Computed properties of SrRuFeO6 (P-31c)

This crystal was built from SrRuFeO6 (P312) by rearranging the Fe and Ru atoms into a pattern of space group P-31c.

How was it computed?
r2SCAN: meta-GGA DFT (our DFT code), gave the structure
HSE06: hybrid DFT (our DFT code), at the r2SCAN geometry
MACE-MPA-0: machine-learned potential, relaxed for itself

Computing times, on virtual CPUs of a shared AMD EPYC server
Method | k-points | One run
r2SCAN (our DFT code) | 7×7×3 | 2.6 min on 1 CPU
r2SCAN (VASP) | 7×7×3 | not given
B3LYP (our DFT code) | 4×4×2 | 2.1 min on 2 CPUs
HSE06 (our DFT code) | 7×7×3 | 76 s on 12 CPUs
MACE-MPA-0 | n/a | under 1 s on 1 CPU
PBEsol+DMFT (w2dynamics) | 8×8×4 | not given
One run is the wall time to compute the 18-atom cell from scratch, at fixed geometry with those k-points, plus any analysis of its bands, orbitals and charges, which differs between methods. DMFT's k-points and times are for primitive cells, which can have fewer atoms, and one run covers its bands and all the iterations of its loop.

Bulk SrRuFeO6 (P-31c order) was computed with parallel spins. At its relaxed geometry under PBEsol, one antiparallel start ends within 15 meV per magnetic atom, so the true order is left open. That test may not hold for r2SCAN, which finds much larger moments.

Where are the atoms?
The crystal is trigonal, P-31c (No. 163), with a = 5.011 Å, c = 10.845 Å. Its sites are O 12i (0.0139, 0.3804, 0.3467); Fe 2c (1/3, 2/3, 1/4); Ru 2d (2/3, 1/3, 1/4); Sr 2b (0, 0, 0). Sr has 6 O at 2.50 Å; Fe has 6 O at 1.85 Å; Ru has 6 O at 1.94 Å.

What does the calculation predict?
Property | Method and value
Band gap (eV) | r2SCAN gives 0.30, HSE06 gives 1.84
Formation energy (eV/atom) | r2SCAN gives −1.682
Spin moment per atom (μB) | r2SCAN gives 0.67, HSE06 gives 0.67
Volume per atom (Å³) | r2SCAN gives 13.10, MACE-MPA-0 gives 14.22
Bulk modulus (GPa) | MACE-MPA-0 gives 73
Harmonic-mean electron mass (m_e) | r2SCAN gives 2.921, HSE06 gives 3.054

In r2SCAN the valence edge is mainly O p and Ru d; the conduction edge is mainly Fe d and Ru d. Dynamical mean-field theory (PBEsol+DMFT in w2dynamics; U = 7.2 eV and J = 0.82 eV on Fe d; U = 4.8 eV and J = 0.62 eV on Ru d; a static U of 8 eV on O p) describes the paramagnet at 600 K. Such results depend on U and J, and a gap is typically 0.6 eV off. The paramagnet is an insulator, whose states are 46% Fe and Ru d just below the gap and 69% just above. It has a gap of about 0.6 eV and unscreened d moments of up to 2.9 μB.

What is known of its stability?
At 0 K, PBEsol in our DFT code finds no imaginary vibration at the zone centre, though MACE-MPA-0 finds a vibration that is very soft or unstable.